Relaxed structures: Cd2PCl

Films of Cd2PCl with (11-20) faces were cut to different thicknesses. Each has the bulk's composition, and bare surfaces. Indices refer to the conventional cell of the ordered crystal (P3m1). The in-plane lattice was held at the bulk's, and all atoms relaxed.

The (11-20) surface of Cd2PCl (P3m1), 4.3 Å film, relaxed in PBEsol (Quantum ESPRESSO):
8
Lattice="6.8427 0 0 0 7.4296 0 0 0 15.1591" pbc="T T F"
P 4.131 1.036 6.008
Cd 6.409 0.936 6.799
Cl 1.04 6.296 7.106
Cd 3.815 2.877 7.594
Cd 3.815 6.592 7.565
Cl 1.04 2.581 8.053
Cd 6.409 4.65 8.36
P 4.131 4.751 9.151

The (11-20) surface of Cd2PCl (P3m1), 6.5 Å film, relaxed in PBEsol (Quantum ESPRESSO):
12
Lattice="6.8427 0 0 0 7.4296 0 0 0 17.3182" pbc="T T F"
P 4.121 1.427 6.22
Cd 6.41 0.924 6.797
Cl 1.005 6.276 6.826
Cd 3.804 6.566 7.034
Cd 3.88 2.146 8.659
Cl 0.909 2.438 8.659
P 4.136 4.735 8.659
Cd 6.583 4.872 8.659
Cd 3.804 6.566 10.284
Cd 6.41 0.924 10.521
Cl 1.005 6.276 10.492
P 4.121 1.427 11.098

The (11-20) surface of Cd2PCl (P3m1), 8.6 Å film, relaxed in PBEsol (Quantum ESPRESSO):
16
Lattice="6.8427 0 0 0 7.4296 0 0 0 19.4773" pbc="T T F"
P 4.143 1.268 6.04
Cd 6.404 0.961 6.829
Cl 1.034 6.333 7.134
Cd 3.844 6.617 7.303
Cd 3.844 2.368 8.295
Cl 0.897 2.472 8.596
Cd 6.529 4.891 8.759
P 4.097 4.808 8.933
P 4.097 1.094 10.544
Cd 6.529 1.176 10.718
Cl 0.897 6.187 10.882
Cd 3.844 6.083 11.182
Cd 3.844 2.902 12.174
Cl 1.034 2.618 12.343
Cd 6.404 4.675 12.648
P 4.143 4.983 13.437
